Relaxed structures: Bi2InSbTe6

In a sheet of Bi2InSbTe6, every Te atom was replaced by S or Se. Each began in the structure of Bi2InSbTe6, and the atoms and the in-plane lattice relaxed within its symmetry.

A sheet of Bi2InSbTe6, relaxed in r2SCAN (VASP):
10
Lattice="0 -7.4995 0 4.3377 0 0 0 0 20.418" pbc="T T F"
Te 2.169 -1.247 6.496
Te 0 -5.043 6.571
In 2.169 -6.265 8.139
Sb 0 -2.533 8.088
Te 0 -7.425 10.039
Te 2.169 -3.793 10.084
Bi 0 -4.996 12.136
Bi 2.169 -1.235 12.19
Te 2.169 -6.243 13.914
Te 0 -2.467 13.907

A sheet of Bi2InSbTe6, relaxed in PBE (CP2K):
10
Lattice="0 -7.5666 0 4.3821 0 0 0 0 20.418" pbc="T T F"
Te 0 -5.079 6.529
Te 2.191 -1.264 6.465
In 2.191 -6.323 8.088
Sb 0 -2.547 8.108
Te 0 -7.489 10.04
Te 2.191 -3.834 10.092
Bi 0 -5.039 12.179
Bi 2.191 -1.252 12.172
Te 0 -2.483 13.935
Te 2.191 -6.308 13.956

A sheet of Bi2InSbS6, relaxed in r2SCAN (VASP):
10
Lattice="0 -6.8607 0 3.9273 0 0 0 0 19.5139" pbc="T T F"
S 1.964 -1.119 6.531
S 0 -4.582 6.592
Sb 0 -2.314 7.826
In 1.964 -5.707 7.904
S 0 -6.713 9.557
S 1.964 -3.552 9.635
Bi 0 -4.597 11.474
Bi 1.964 -1.133 11.562
S 1.964 -5.779 12.996
S 0 -2.237 12.994

A sheet of Bi2InSbS6, relaxed in PBEsol (VASP):
10
Lattice="0 -6.78 0 3.8976 0 0 0 0 19.5139" pbc="T T F"
S 1.949 -1.111 6.541
S 0 -4.544 6.602
In 1.949 -5.65 7.895
Sb 0 -2.282 7.87
S 0 -6.662 9.566
S 1.949 -3.489 9.636
Bi 0 -4.531 11.485
Bi 1.949 -1.114 11.507
S 1.949 -5.699 12.996
S 0 -2.208 12.973

A sheet of Bi2InSbS6, relaxed in PBE (CP2K):
10
Lattice="0 -6.9215 0 3.972 0 0 0 0 19.5139" pbc="T T F"
S 1.986 -1.118 6.506
S 0 -4.64 6.569
Sb 0 -2.324 7.842
In 1.986 -5.761 7.87
S 0 -6.794 9.559
S 1.986 -3.574 9.634
Bi 0 -4.631 11.499
Bi 1.986 -1.141 11.542
S 1.986 -5.822 13.034
S 0 -2.262 13.017

A sheet of Bi2InSbSe6, relaxed in r2SCAN (VASP):
10
Lattice="0 -7.0799 0 4.0691 0 0 0 0 19.8503" pbc="T T F"
Se 2.035 -1.158 6.493
Se 0 -4.753 6.567
Sb 0 -2.389 7.911
In 2.035 -5.899 7.992
Se 0 -6.969 9.732
Se 2.035 -3.623 9.8
Bi 0 -4.731 11.721
Bi 2.035 -1.166 11.804
Se 2.035 -5.93 13.356
Se 0 -2.323 13.352

A sheet of Bi2InSbSe6, relaxed in PBEsol (VASP):
10
Lattice="0 -6.9947 0 4.0363 0 0 0 0 19.8503" pbc="T T F"
Se 2.018 -1.153 6.504
Se 0 -4.702 6.573
In 2.018 -5.839 7.978
Sb 0 -2.355 7.962
Se 0 -6.902 9.738
Se 2.018 -3.568 9.802
Bi 0 -4.664 11.734
Bi 2.018 -1.15 11.745
Se 0 -2.286 13.333
Se 2.018 -5.854 13.356

A sheet of Bi2InSbSe6, relaxed in PBE (CP2K):
10
Lattice="0 -7.1506 0 4.1174 0 0 0 0 19.8503" pbc="T T F"
Se 0 -4.798 6.532
Se 2.059 -1.174 6.467
In 2.059 -5.962 7.948
Sb 0 -2.404 7.934
Se 0 -7.048 9.736
Se 2.059 -3.654 9.806
Bi 0 -4.775 11.753
Bi 2.059 -1.18 11.784
Se 2.059 -5.988 13.392
Se 0 -2.346 13.374
